Relaxed structures: In2TeSe

In In2TeSe, every In atom was replaced by Al or Ga. Each began in the structure of In2TeSe, and the atoms and the lattice relaxed within its symmetry.

In2TeSe (P3m1), relaxed in rev-vdW-DF2 (VASP):
{"group": "P3m1", "cell": {"a": 4.216, "c": 17.117}, "sites": [["In", "1b", "1/3", "2/3", 0.4223], ["In", "1b", "1/3", "2/3", 0.5863], ["In", "1c", "2/3", "1/3", 0.0851], ["In", "1c", "2/3", "1/3", 0.9212], ["Se", "1a", 0, 0, 0.1556], ["Se", "1c", "2/3", "1/3", 0.6568], ["Te", "1a", 0, 0, 0.8357], ["Te", "1c", "2/3", "1/3", 0.337]]}

In2TeSe (P3m1), relaxed in LDA (GPAW):
{"group": "P3m1", "cell": {"a": 4.12, "c": 16.574}, "sites": [["In", "1b", "1/3", "2/3", 0.4217], ["In", "1b", "1/3", "2/3", 0.5866], ["In", "1c", "2/3", "1/3", 0.0857], ["In", "1c", "2/3", "1/3", 0.9209], ["Se", "1a", 0, 0, 0.1572], ["Se", "1c", "2/3", "1/3", 0.6582], ["Te", "1a", 0, 0, 0.8342], ["Te", "1c", "2/3", "1/3", 0.3354]]}

Al2TeSe (P3m1), relaxed in r2SCAN+D3(BJ) (VASP):
{"group": "P3m1", "cell": {"a": 3.913, "c": 16.878}, "sites": [["Al", "1b", "1/3", "2/3", 0.4286], ["Al", "1b", "1/3", "2/3", 0.5803], ["Al", "1c", "2/3", "1/3", 0.0797], ["Al", "1c", "2/3", "1/3", 0.928], ["Se", "1a", 0, 0, 0.1425], ["Se", "1c", "2/3", "1/3", 0.6431], ["Te", "1a", 0, 0, 0.8486], ["Te", "1c", "2/3", "1/3", 0.3493]]}

Al2TeSe (P3m1), relaxed in rev-vdW-DF2 (VASP):
{"group": "P3m1", "cell": {"a": 3.936, "c": 16.784}, "sites": [["Al", "1b", "1/3", "2/3", 0.4277], ["Al", "1b", "1/3", "2/3", 0.5809], ["Al", "1c", "2/3", "1/3", 0.0803], ["Al", "1c", "2/3", "1/3", 0.9271], ["Se", "1a", 0, 0, 0.1454], ["Se", "1c", "2/3", "1/3", 0.6461], ["Te", "1a", 0, 0, 0.8459], ["Te", "1c", "2/3", "1/3", 0.3466]]}

Al2TeSe (P3m1), relaxed in LDA (GPAW):
{"group": "P3m1", "cell": {"a": 3.87, "c": 16.476}, "sites": [["Al", "1b", "1/3", "2/3", 0.427], ["Al", "1b", "1/3", "2/3", 0.5816], ["Al", "1c", "2/3", "1/3", 0.0811], ["Al", "1c", "2/3", "1/3", 0.9264], ["Se", "1a", 0, 0, 0.147], ["Se", "1c", "2/3", "1/3", 0.6476], ["Te", "1a", 0, 0, 0.8443], ["Te", "1c", "2/3", "1/3", 0.3449]]}

Ga2TeSe (P3m1), relaxed in LDA (GPAW):
{"group": "P3m1", "cell": {"a": 3.886, "c": 15.95}, "sites": [["Ga", "1b", "1/3", "2/3", 0.4288], ["Ga", "1b", "1/3", "2/3", 0.5798], ["Ga", "1c", "2/3", "1/3", 0.0781], ["Ga", "1c", "2/3", "1/3", 0.927], ["Se", "1a", 0, 0, 0.1469], ["Se", "1c", "2/3", "1/3", 0.6487], ["Te", "1a", 0, 0, 0.8443], ["Te", "1c", "2/3", "1/3", 0.3463]]}
